Computed properties of Li2AlGaSeTe3 (P1)

This crystal was derived from Cu2Al2SeTe3 (C2) by replacing Cu by Li, then replacing 50% of the Al by Ga in an ordered pattern.

How was it computed?
We optimised the atoms and lattice with plane-wave PBEsol in GPAW. For comparison we relaxed it with the hybrid HSE06 (VASP).

Computing times, on virtual CPUs of a shared Intel Xeon server
Method | k-points | One run
PBEsol (GPAW) | 5×5×5 | 1.7 min on 2 CPUs
r2SCAN (GPAW) | 5×5×5 | 2.7 min on 4 CPUs
TASK (VASP) | 5×5×5 | not given
HSE06 (VASP) | 3×3×3 | not given
One run is the wall time to compute the 8-atom cell from scratch, at fixed geometry with those k-points, plus any analysis of its bands, orbitals and charges, which differs between methods. Semilocal runs correct the energies, forces and stresses of HSE06 (VASP) for a coarse k-mesh, and a single run's time leaves them out.

Spin-orbit coupling is left out of the properties listed below, though the crystal holds Te. The HSE06 k-mesh is coarse, which can put its gap about 0.05 eV off.

What does the calculation predict?
Property | Method and value
Band gap (eV) | PBEsol gives 1.84, HSE06 gives 2.73
Formation energy (eV/atom) | PBEsol gives −0.701, HSE06 gives −0.883
Volume per atom (Å³) | PBEsol gives 27.80, HSE06 gives 28.14
Bulk modulus (GPa) | PBEsol gives 32

In PBEsol the gap is indirect; the valence edge is mainly Te p; the conduction edge is mainly Ga s and Te p. The hybrid DD-PBE0 in the program VASP has no result, as it needs a permittivity, and no sound one was reached.

What is known of its stability?
At 0 K, PBEsol finds no imaginary vibration at the zone centre.

Where are the atoms?
{"space_group": "P1 (No. 1)", "abc_angstrom": [6.169, 6.29, 7.17], "angles": [115.94, 114.3, 90.02], "sites": [["Ga", "1a", 0.6186, 0.3983, 0.7527], ["Al", "1a", 0.3824, 0.6461, 0.2433], ["Li", "1a", 0.1528, 0.8833, 0.7744], ["Li", "1a", 0.8462, 0.108, 0.2276], ["Se", "1a", 0.5, 0.7382, 0.001], ["Te", "1a", 0.0003, 0.288, 0.0039], ["Te", "1a", 0.2581, 0.0176, 0.4999], ["Te", "1a", 0.7415, 0.5169, 0.4972]]}